Relaxed structures: TiSnSe4

Biaxial strain was applied to a sheet of TiSnSe4 in its plane. Positive strain is tensile. Only the atoms relaxed in the strained cells.

A sheet of TiSnSe4, +1% biaxial strain in its plane, relaxed in PBE (GPAW):
6
Lattice="6.6973 0 0 0 3.6799 0 0 0 16.1194" pbc="T T F"
Se 2.085 0 6.498
Se 5.677 1.84 6.532
Ti 0 0 8.06
Sn 3.349 1.84 8.06
Se 4.612 0 9.621
Se 1.021 1.84 9.587

A sheet of TiSnSe4, +2% biaxial strain in its plane, relaxed in PBE (GPAW):
6
Lattice="6.7636 0 0 0 3.7164 0 0 0 16.1194" pbc="T T F"
Se 2.108 0 6.514
Se 5.737 1.858 6.547
Ti 0 0 8.06
Sn 3.382 1.858 8.06
Se 4.655 0 9.605
Se 1.027 1.858 9.572

A sheet of TiSnSe4, +4% biaxial strain in its plane, relaxed in PBE (GPAW):
6
Lattice="6.8962 0 0 0 3.7892 0 0 0 16.1194" pbc="T T F"
Se 2.157 0 6.547
Se 5.86 1.895 6.579
Ti 0 0 8.06
Sn 3.448 1.895 8.06
Se 1.037 1.895 9.541
Se 4.739 0 9.572
